Relaxed structures: HfTe2

One point defect at a time was put into strained HfTe2: Te vacancy; Hf vacancy; F interstitial. The perfect cell has 27 atoms. Its lattice was held, and the atoms relaxed.

HfTe2 (P-3m1), under -2.4% of biaxial strain in the (0001) plane, relaxed in rev-vdW-DF2 (VASP):
{"group": "P-3m1", "cell": {"a": 3.841, "c": 6.783}, "sites": [["Hf", "1a", 0, 0, 0], ["Te", "2d", "1/3", "2/3", 0.7315]]}

A neutral Te vacancy in HfTe2 (P-3m1), under -2.4% of biaxial strain in the (0001) plane, 27-atom cell, relaxed in rev-vdW-DF2 (VASP):
{"group": "R3m", "cell": {"a": 11.522, "c": 20.349}, "sites": [["Hf", "9b", 0.2117, 0.4234, 0.118], ["Hf", "9b", 0.2219, 0.4438, 0.7739], ["Hf", "9b", 0.2222, 0.4444, 0.444], ["Te", "3a", 0, 0, 0.0186], ["Te", "3a", 0, 0, 0.688], ["Te", "9b", 0.1058, 0.2117, 0.2026], ["Te", "9b", 0.1095, 0.219, 0.5323], ["Te", "9b", 0.1096, 0.5548, 0.5325], ["Te", "18c", 0.0073, 0.3391, 0.0213]]}

A neutral Hf vacancy in HfTe2 (P-3m1), under -2.4% of biaxial strain in the (0001) plane, 27-atom cell, relaxed in rev-vdW-DF2 (VASP):
{"group": "R-3m", "cell": {"a": 11.522, "c": 20.349}, "sites": [["Hf", "6c", 0, 0, 0.3331], ["Hf", "18f", 0, 0.3294, 0], ["Te", "18h", 0.1102, 0.2204, 0.9115], ["Te", "18h", 0.111, 0.222, 0.5772], ["Te", "18h", 0.111, 0.222, 0.2444]]}

A neutral F interstitial in HfTe2 (P-3m1), under -2.4% of biaxial strain in the (0001) plane, 27-atom cell, relaxed in rev-vdW-DF2 (VASP):
{"group": "R3m", "cell": {"a": 11.522, "c": 20.349}, "sites": [["F", "3a", 0, 0, 0.1916], ["Hf", "9b", 0.1042, 0.2085, 0.2249], ["Hf", "9b", 0.1099, 0.2197, 0.8965], ["Hf", "9b", 0.1109, 0.2218, 0.5606], ["Te", "3a", 0, 0, 0.3293], ["Te", "3a", 0, 0, 0.6506], ["Te", "3a", 0, 0, 0.9875], ["Te", "9b", 0.2089, 0.4179, 0.7993], ["Te", "9b", 0.2202, 0.4404, 0.1394], ["Te", "9b", 0.2221, 0.111, 0.8062], ["Te", "18c", 0.0014, 0.338, 0.9823]]}
